Tetragonal TaNb3Co8 from first principles

The starting structure is that of NbCo2 (Fd-3m), with 1/4 of the Nb replaced by Ta in one ordered arrangement.

How was it computed?
VASP relaxed the cell in LDA, with PBE PAW potentials (Co, Nb_sv, Ta_pv), a 450 eV cutoff, Gaussian smearing of 0.1 eV. A copy was also relaxed with the machine-learned potential MACE-MPA-0.

Computing times, on virtual CPUs of a shared server
Method | k-points | One run
LDA (VASP) | 7×7×5 | not given
r2SCAN (GPAW) | 7×7×5 | 5.1 min on 8 CPUs
MACE-MPA-0 | n/a | under 1 s on 1 CPU
One run is the wall time to compute the 12-atom cell from scratch, at fixed geometry with those k-points, plus any analysis of its bands, orbitals and charges, which differs between methods.

The density of states is a broadened average over interpolated bands, and can be 20% or more from the value at the Fermi level itself. The properties listed below are for a state with no moment on Co.

Where are the atoms?
The crystal is tetragonal, P-4m2 (No. 115), with a = 4.659 Å, c = 6.587 Å. Its sites are Co 4j (0, 0.251, 0.376), 4k (0.250, 1/2, 0.126); Nb 1a (0, 0, 0), 2g (1/2, 0, 0.248); Ta 1c (1/2, 1/2, 1/2).

What does the calculation predict?
Formation energy (eV/atom): LDA gives −0.270, MACE-MPA-0 gives −0.176
Volume per atom (Å³): LDA gives 11.91, MACE-MPA-0 gives 12.76
Bulk modulus (GPa): MACE-MPA-0 gives 236
Density of states within 0.4 eV of E_F (states/eV per atom): LDA gives 1.44

It has no band gap in LDA, and the states at the Fermi level are mainly Co d.

What is known of its stability?
At 0 K, MACE-MPA-0 finds no imaginary vibration in a supercell of 48 atoms.